Relaxed structures: Cs2SnBrI3

One point defect at a time was put into Cs2SnBrI3: I-on-Br antisite; Sn vacancy; I vacancy (2-fold site). The perfect cell has 35 atoms. Its lattice was held, and the atoms relaxed.

A neutral I-on-Br antisite in Cs2SnBrI3 (Immm), 35-atom cell, relaxed in r2SCAN:
{"group": "C2/m", "cell": {"a": 18.611, "b": 19.395, "c": 13.237, "beta": 132.72}, "sites": [["Br", "4i", 0.1031, 0, 0.4068], ["Br", "4i", 0.2034, 0.5, 0.7974], ["Cs", "4h", 0, 0.3614, 0.5], ["Cs", "8j", 0.1005, 0.1391, 0.9028], ["Cs", "8j", 0.2068, 0.3624, 0.3087], ["I", "2a", 0, 0, 0], ["I", "2b", 0, 0.5, 0], ["I", "4h", 0, 0.1638, 0.5], ["I", "4i", 0.0991, 0.5, 0.4014], ["I", "4i", 0.1975, 0, 0.8022], ["I", "8j", 0.1047, 0.3363, 0.8951], ["I", "8j", 0.1977, 0.1641, 0.3005], ["Sn", "2c", 0, 0, 0.5], ["Sn", "4i", 0.1048, 0.5, 0.8951], ["Sn", "4i", 0.1986, 0, 0.3018]]}

A neutral I-on-Br antisite in Cs2SnBrI3 (Immm), 35-atom cell, relaxed in PBEsol:
{"group": "C2/m", "cell": {"a": 18.396, "b": 18.991, "c": 13.083, "beta": 132.75}, "sites": [["Br", "4i", 0.1032, 0, 0.4071], ["Br", "4i", 0.2038, 0.5, 0.7975], ["Cs", "4h", 0, 0.3623, 0.5], ["Cs", "8j", 0.1014, 0.1385, 0.9038], ["Cs", "8j", 0.209, 0.3633, 0.3121], ["I", "2a", 0, 0, 0], ["I", "2b", 0, 0.5, 0], ["I", "4h", 0, 0.1647, 0.5], ["I", "4i", 0.0993, 0.5, 0.4011], ["I", "4i", 0.1978, 0, 0.8019], ["I", "8j", 0.1058, 0.3355, 0.894], ["I", "8j", 0.1969, 0.165, 0.301], ["Sn", "2c", 0, 0, 0.5], ["Sn", "4i", 0.1048, 0.5, 0.8952], ["Sn", "4i", 0.1983, 0, 0.3019]]}

A neutral I-on-Br antisite in Cs2SnBrI3 (Immm), 35-atom cell, relaxed in r2SCAN+D3(BJ):
{"group": "C2/m", "cell": {"a": 18.471, "b": 19.22, "c": 13.136, "beta": 132.73}, "sites": [["Br", "4i", 0.1025, 0, 0.4059], ["Br", "4i", 0.2035, 0.5, 0.7975], ["Cs", "4h", 0, 0.3616, 0.5], ["Cs", "8j", 0.0997, 0.1388, 0.9015], ["Cs", "8j", 0.2058, 0.3624, 0.3073], ["I", "2a", 0, 0, 0], ["I", "2b", 0, 0.5, 0], ["I", "4h", 0, 0.1647, 0.5], ["I", "4i", 0.0991, 0.5, 0.4013], ["I", "4i", 0.1977, 0, 0.802], ["I", "8j", 0.1044, 0.3353, 0.8955], ["I", "8j", 0.1979, 0.165, 0.3004], ["Sn", "2c", 0, 0, 0.5], ["Sn", "4i", 0.1048, 0.5, 0.8952], ["Sn", "4i", 0.1985, 0, 0.3018]]}

A neutral Sn vacancy in Cs2SnBrI3 (Immm), 35-atom cell, spin-polarized, relaxed in r2SCAN:
{"group": "C2/m", "cell": {"a": 18.611, "b": 19.395, "c": 13.237, "beta": 132.72}, "sites": [["Br", "2d", 0, 0.5, 0.5], ["Br", "4i", 0.1041, 0, 0.8915], ["Br", "4i", 0.1931, 0.5, 0.3069], ["Cs", "4g", 0, 0.366, 0], ["Cs", "8j", 0.0851, 0.1389, 0.3672], ["Cs", "8j", 0.2253, 0.3613, 0.8257], ["I", "2c", 0, 0, 0.5], ["I", "4g", 0, 0.1734, 0], ["I", "4i", 0.102, 0.5, 0.8952], ["I", "4i", 0.204, 0, 0.3047], ["I", "8j", 0.1041, 0.3422, 0.409], ["I", "8j", 0.1989, 0.1615, 0.8012], ["Sn", "4i", 0.1066, 0.5, 0.4127], ["Sn", "4i", 0.1995, 0, 0.8046]]}

A neutral Sn vacancy in Cs2SnBrI3 (Immm), 35-atom cell, spin-polarized, relaxed in PBEsol:
{"group": "C2/m", "cell": {"a": 18.396, "b": 18.991, "c": 13.083, "beta": 132.75}, "sites": [["Br", "2d", 0, 0.5, 0.5], ["Br", "4i", 0.1041, 0, 0.8923], ["Br", "4i", 0.1938, 0.5, 0.3036], ["Cs", "4g", 0, 0.3658, 0], ["Cs", "8j", 0.0812, 0.1387, 0.3605], ["Cs", "8j", 0.2291, 0.3622, 0.8296], ["I", "2c", 0, 0, 0.5], ["I", "4g", 0, 0.172, 0], ["I", "4i", 0.1014, 0.5, 0.8936], ["I", "4i", 0.2012, 0, 0.3021], ["I", "8j", 0.1081, 0.3408, 0.4111], ["I", "8j", 0.2, 0.1625, 0.8056], ["Sn", "4i", 0.1071, 0.5, 0.4127], ["Sn", "4i", 0.2012, 0, 0.8039]]}

A neutral Sn vacancy in Cs2SnBrI3 (Immm), 35-atom cell, spin-polarized, relaxed in r2SCAN+D3(BJ):
{"group": "C2/m", "cell": {"a": 18.471, "b": 19.22, "c": 13.136, "beta": 132.73}, "sites": [["Br", "2d", 0, 0.5, 0.5], ["Br", "4i", 0.1036, 0, 0.8928], ["Br", "4i", 0.1956, 0.5, 0.3085], ["Cs", "4g", 0, 0.3649, 0], ["Cs", "8j", 0.0866, 0.1389, 0.3703], ["Cs", "8j", 0.2236, 0.3614, 0.8242], ["I", "2c", 0, 0, 0.5], ["I", "4g", 0, 0.1719, 0], ["I", "4i", 0.1008, 0.5, 0.8944], ["I", "4i", 0.2017, 0, 0.3012], ["I", "8j", 0.1044, 0.3409, 0.4096], ["I", "8j", 0.1988, 0.1625, 0.7997], ["Sn", "4i", 0.108, 0.5, 0.4143], ["Sn", "4i", 0.1995, 0, 0.805]]}
